Relaxed structures: V3W4N7

A uniaxial stress strained V3W4N7 along [0001]. Positive strain is tensile. The atoms and the rest of the lattice relaxed, so that the only stress is the imposed one.

V3W4N7 (P3m1), relaxed in r2SCAN:
{"group": "P3m1", "cell": {"a": 2.814, "c": 19.407}, "sites": [["N", "1c", "2/3", "1/3", 0.1349], ["N", "1c", "2/3", "1/3", 0.2912], ["N", "1c", "2/3", "1/3", 0.4374], ["N", "1c", "2/3", "1/3", 0.5749], ["N", "1c", "2/3", "1/3", 0.7176], ["N", "1c", "2/3", "1/3", 0.854], ["N", "1c", "2/3", "1/3", 0.99], ["V", "1a", 0, 0, 0.5049], ["V", "1a", 0, 0, 0.7876], ["V", "1a", 0, 0, 0.9213], ["W", "1a", 0, 0, 0.0626], ["W", "1a", 0, 0, 0.2133], ["W", "1a", 0, 0, 0.3641], ["W", "1a", 0, 0, 0.6463]]}

V3W4N7 (P3m1), relaxed in PBEsol:
{"group": "P3m1", "cell": {"a": 2.801, "c": 19.304}, "sites": [["N", "1c", "2/3", "1/3", 0.1351], ["N", "1c", "2/3", "1/3", 0.2909], ["N", "1c", "2/3", "1/3", 0.4378], ["N", "1c", "2/3", "1/3", 0.5746], ["N", "1c", "2/3", "1/3", 0.7182], ["N", "1c", "2/3", "1/3", 0.854], ["N", "1c", "2/3", "1/3", 0.9894], ["V", "1a", 0, 0, 0.505], ["V", "1a", 0, 0, 0.7874], ["V", "1a", 0, 0, 0.9214], ["W", "1a", 0, 0, 0.0626], ["W", "1a", 0, 0, 0.2133], ["W", "1a", 0, 0, 0.364], ["W", "1a", 0, 0, 0.6463]]}

V3W4N7 (P3m1), -1.6% uniaxial strain along [0001], relaxed in r2SCAN:
{"group": "P3m1", "cell": {"a": 2.825, "c": 19.095}, "sites": [["N", "1c", "2/3", "1/3", 0.1358], ["N", "1c", "2/3", "1/3", 0.2904], ["N", "1c", "2/3", "1/3", 0.437], ["N", "1c", "2/3", "1/3", 0.5745], ["N", "1c", "2/3", "1/3", 0.7178], ["N", "1c", "2/3", "1/3", 0.8542], ["N", "1c", "2/3", "1/3", 0.9903], ["V", "1a", 0, 0, 0.5047], ["V", "1a", 0, 0, 0.7876], ["V", "1a", 0, 0, 0.9216], ["W", "1a", 0, 0, 0.063], ["W", "1a", 0, 0, 0.2133], ["W", "1a", 0, 0, 0.3637], ["W", "1a", 0, 0, 0.6461]]}

V3W4N7 (P3m1), -1.6% uniaxial strain along [0001], relaxed in PBEsol:
{"group": "P3m1", "cell": {"a": 2.812, "c": 18.995}, "sites": [["N", "1c", "2/3", "1/3", 0.1359], ["N", "1c", "2/3", "1/3", 0.2901], ["N", "1c", "2/3", "1/3", 0.4375], ["N", "1c", "2/3", "1/3", 0.5743], ["N", "1c", "2/3", "1/3", 0.7184], ["N", "1c", "2/3", "1/3", 0.8541], ["N", "1c", "2/3", "1/3", 0.9896], ["V", "1a", 0, 0, 0.5048], ["V", "1a", 0, 0, 0.7875], ["V", "1a", 0, 0, 0.9216], ["W", "1a", 0, 0, 0.063], ["W", "1a", 0, 0, 0.2133], ["W", "1a", 0, 0, 0.3636], ["W", "1a", 0, 0, 0.6462]]}

V3W4N7 (P3m1), -0.8% uniaxial strain along [0001], relaxed in r2SCAN:
{"group": "P3m1", "cell": {"a": 2.819, "c": 19.25}, "sites": [["N", "1c", "2/3", "1/3", 0.1353], ["N", "1c", "2/3", "1/3", 0.2908], ["N", "1c", "2/3", "1/3", 0.4372], ["N", "1c", "2/3", "1/3", 0.5747], ["N", "1c", "2/3", "1/3", 0.7177], ["N", "1c", "2/3", "1/3", 0.8541], ["N", "1c", "2/3", "1/3", 0.9901], ["V", "1a", 0, 0, 0.5048], ["V", "1a", 0, 0, 0.7876], ["V", "1a", 0, 0, 0.9214], ["W", "1a", 0, 0, 0.0628], ["W", "1a", 0, 0, 0.2133], ["W", "1a", 0, 0, 0.3639], ["W", "1a", 0, 0, 0.6462]]}

V3W4N7 (P3m1), -0.8% uniaxial strain along [0001], relaxed in PBEsol:
{"group": "P3m1", "cell": {"a": 2.806, "c": 19.15}, "sites": [["N", "1c", "2/3", "1/3", 0.1355], ["N", "1c", "2/3", "1/3", 0.2905], ["N", "1c", "2/3", "1/3", 0.4377], ["N", "1c", "2/3", "1/3", 0.5744], ["N", "1c", "2/3", "1/3", 0.7183], ["N", "1c", "2/3", "1/3", 0.854], ["N", "1c", "2/3", "1/3", 0.9895], ["V", "1a", 0, 0, 0.5049], ["V", "1a", 0, 0, 0.7875], ["V", "1a", 0, 0, 0.9215], ["W", "1a", 0, 0, 0.0628], ["W", "1a", 0, 0, 0.2133], ["W", "1a", 0, 0, 0.3638], ["W", "1a", 0, 0, 0.6463]]}

V3W4N7 (P3m1), +0.8% uniaxial strain along [0001], relaxed in r2SCAN:
{"group": "P3m1", "cell": {"a": 2.809, "c": 19.561}, "sites": [["N", "1c", "2/3", "1/3", 0.1345], ["N", "1c", "2/3", "1/3", 0.2915], ["N", "1c", "2/3", "1/3", 0.4376], ["N", "1c", "2/3", "1/3", 0.5751], ["N", "1c", "2/3", "1/3", 0.7175], ["N", "1c", "2/3", "1/3", 0.8539], ["N", "1c", "2/3", "1/3", 0.9898], ["V", "1a", 0, 0, 0.505], ["V", "1a", 0, 0, 0.7876], ["V", "1a", 0, 0, 0.9212], ["W", "1a", 0, 0, 0.0624], ["W", "1a", 0, 0, 0.2133], ["W", "1a", 0, 0, 0.3643], ["W", "1a", 0, 0, 0.6463]]}

V3W4N7 (P3m1), +0.8% uniaxial strain along [0001], relaxed in PBEsol:
{"group": "P3m1", "cell": {"a": 2.796, "c": 19.459}, "sites": [["N", "1c", "2/3", "1/3", 0.1348], ["N", "1c", "2/3", "1/3", 0.2912], ["N", "1c", "2/3", "1/3", 0.4379], ["N", "1c", "2/3", "1/3", 0.5747], ["N", "1c", "2/3", "1/3", 0.7181], ["N", "1c", "2/3", "1/3", 0.8539], ["N", "1c", "2/3", "1/3", 0.9893], ["V", "1a", 0, 0, 0.5051], ["V", "1a", 0, 0, 0.7874], ["V", "1a", 0, 0, 0.9213], ["W", "1a", 0, 0, 0.0624], ["W", "1a", 0, 0, 0.2133], ["W", "1a", 0, 0, 0.3642], ["W", "1a", 0, 0, 0.6464]]}

V3W4N7 (P3m1), +1.6% uniaxial strain along [0001], relaxed in r2SCAN:
{"group": "P3m1", "cell": {"a": 2.805, "c": 19.716}, "sites": [["N", "1c", "2/3", "1/3", 0.134], ["N", "1c", "2/3", "1/3", 0.2919], ["N", "1c", "2/3", "1/3", 0.4377], ["N", "1c", "2/3", "1/3", 0.5753], ["N", "1c", "2/3", "1/3", 0.7174], ["N", "1c", "2/3", "1/3", 0.8538], ["N", "1c", "2/3", "1/3", 0.9897], ["V", "1a", 0, 0, 0.5051], ["V", "1a", 0, 0, 0.7875], ["V", "1a", 0, 0, 0.9211], ["W", "1a", 0, 0, 0.0622], ["W", "1a", 0, 0, 0.2133], ["W", "1a", 0, 0, 0.3644], ["W", "1a", 0, 0, 0.6463]]}

V3W4N7 (P3m1), +1.6% uniaxial strain along [0001], relaxed in PBEsol:
{"group": "P3m1", "cell": {"a": 2.792, "c": 19.613}, "sites": [["N", "1c", "2/3", "1/3", 0.1345], ["N", "1c", "2/3", "1/3", 0.2915], ["N", "1c", "2/3", "1/3", 0.4381], ["N", "1c", "2/3", "1/3", 0.5748], ["N", "1c", "2/3", "1/3", 0.718], ["N", "1c", "2/3", "1/3", 0.8538], ["N", "1c", "2/3", "1/3", 0.9892], ["V", "1a", 0, 0, 0.5052], ["V", "1a", 0, 0, 0.7874], ["V", "1a", 0, 0, 0.9212], ["W", "1a", 0, 0, 0.0623], ["W", "1a", 0, 0, 0.2133], ["W", "1a", 0, 0, 0.3643], ["W", "1a", 0, 0, 0.6464]]}

V3W4N7 (P3m1), +1.6% uniaxial strain along [0001], other dimensions held, relaxed in r2SCAN:
{"group": "P3m1", "cell": {"a": 2.814, "c": 19.716}, "sites": [["N", "1c", "2/3", "1/3", 0.1341], ["N", "1c", "2/3", "1/3", 0.2919], ["N", "1c", "2/3", "1/3", 0.4376], ["N", "1c", "2/3", "1/3", 0.5753], ["N", "1c", "2/3", "1/3", 0.7173], ["N", "1c", "2/3", "1/3", 0.8538], ["N", "1c", "2/3", "1/3", 0.9899], ["V", "1a", 0, 0, 0.5051], ["V", "1a", 0, 0, 0.7876], ["V", "1a", 0, 0, 0.9212], ["W", "1a", 0, 0, 0.0623], ["W", "1a", 0, 0, 0.2134], ["W", "1a", 0, 0, 0.3644], ["W", "1a", 0, 0, 0.6463]]}

V3W4N7 (P3m1), +1.6% uniaxial strain along [0001], other dimensions held, relaxed in PBEsol:
{"group": "P3m1", "cell": {"a": 2.801, "c": 19.613}, "sites": [["N", "1c", "2/3", "1/3", 0.1345], ["N", "1c", "2/3", "1/3", 0.2914], ["N", "1c", "2/3", "1/3", 0.4379], ["N", "1c", "2/3", "1/3", 0.5749], ["N", "1c", "2/3", "1/3", 0.7179], ["N", "1c", "2/3", "1/3", 0.8538], ["N", "1c", "2/3", "1/3", 0.9894], ["V", "1a", 0, 0, 0.5051], ["V", "1a", 0, 0, 0.7874], ["V", "1a", 0, 0, 0.9213], ["W", "1a", 0, 0, 0.0624], ["W", "1a", 0, 0, 0.2133], ["W", "1a", 0, 0, 0.3643], ["W", "1a", 0, 0, 0.6463]]}
